Relaxed structures: CoPtNiAl3

In CoPtNiAl3, every Co atom was replaced by Cu or Ir. Each began in the structure of CoPtNiAl3, and the atoms and the lattice relaxed within its symmetry.

CoPtNiAl3 (P4mm), relaxed in r2SCAN (VASP):
{"group": "P4mm", "cell": {"a": 2.842, "c": 9.253}, "sites": [["Al", "1b", 0.5, 0.5, 0.1907], ["Al", "1b", 0.5, 0.5, 0.4978], ["Al", "1b", 0.5, 0.5, 0.8119], ["Co", "1a", 0, 0, 0.3422], ["Ni", "1a", 0, 0, 0.6537], ["Pt", "1a", 0, 0, 0.0037]]}

CoPtNiAl3 (P4mm), relaxed in vdW-DF3-opt2 (Quantum ESPRESSO):
{"group": "P4mm", "cell": {"a": 2.846, "c": 9.309}, "sites": [["Al", "1b", 0.5, 0.5, 0.1912], ["Al", "1b", 0.5, 0.5, 0.4974], ["Al", "1b", 0.5, 0.5, 0.8118], ["Co", "1a", 0, 0, 0.3426], ["Ni", "1a", 0, 0, 0.654], ["Pt", "1a", 0, 0, 0.0031]]}

CoPtNiAl3 (P4mm), relaxed in LDA (SIESTA):
{"group": "P4mm", "cell": {"a": 2.827, "c": 9.08}, "sites": [["Al", "1b", 0.5, 0.5, 0.1915], ["Al", "1b", 0.5, 0.5, 0.4975], ["Al", "1b", 0.5, 0.5, 0.8114], ["Co", "1a", 0, 0, 0.3423], ["Ni", "1a", 0, 0, 0.6546], ["Pt", "1a", 0, 0, 0.0027]]}

CuPtNiAl3 (P4mm), relaxed in vdW-DF3-opt2 (Quantum ESPRESSO):
{"group": "P4mm", "cell": {"a": 3.005, "c": 8.739}, "sites": [["Al", "1b", 0.5, 0.5, 0.174], ["Al", "1b", 0.5, 0.5, 0.5081], ["Al", "1b", 0.5, 0.5, 0.8173], ["Cu", "1a", 0, 0, 0.3422], ["Ni", "1a", 0, 0, 0.6609], ["Pt", "1a", 0, 0, 0.9976]]}

CuPtNiAl3 (P4mm), relaxed in LDA (SIESTA):
{"group": "P4mm", "cell": {"a": 2.953, "c": 8.666}, "sites": [["Al", "1b", 0.5, 0.5, 0.176], ["Al", "1b", 0.5, 0.5, 0.5077], ["Al", "1b", 0.5, 0.5, 0.8158], ["Cu", "1a", 0, 0, 0.3426], ["Ni", "1a", 0, 0, 0.6602], ["Pt", "1a", 0, 0, 0.9976]]}

IrPtNiAl3 (P4mm), relaxed in r2SCAN (VASP):
{"group": "P4mm", "cell": {"a": 2.943, "c": 9.147}, "sites": [["Al", "1b", 0.5, 0.5, 0.1734], ["Al", "1b", 0.5, 0.5, 0.5118], ["Al", "1b", 0.5, 0.5, 0.8149], ["Ir", "1a", 0, 0, 0.3409], ["Ni", "1a", 0, 0, 0.6632], ["Pt", "1a", 0, 0, 0.9958]]}

IrPtNiAl3 (P4mm), relaxed in vdW-DF3-opt2 (Quantum ESPRESSO):
{"group": "P4mm", "cell": {"a": 2.947, "c": 9.212}, "sites": [["Al", "1b", 0.5, 0.5, 0.1736], ["Al", "1b", 0.5, 0.5, 0.512], ["Al", "1b", 0.5, 0.5, 0.8145], ["Ir", "1a", 0, 0, 0.3414], ["Ni", "1a", 0, 0, 0.6631], ["Pt", "1a", 0, 0, 0.9954]]}

IrPtNiAl3 (P4mm), relaxed in LDA (SIESTA):
{"group": "P4mm", "cell": {"a": 2.916, "c": 9.059}, "sites": [["Al", "1b", 0.5, 0.5, 0.1732], ["Al", "1b", 0.5, 0.5, 0.513], ["Al", "1b", 0.5, 0.5, 0.8139], ["Ir", "1a", 0, 0, 0.3418], ["Ni", "1a", 0, 0, 0.6633], ["Pt", "1a", 0, 0, 0.9947]]}
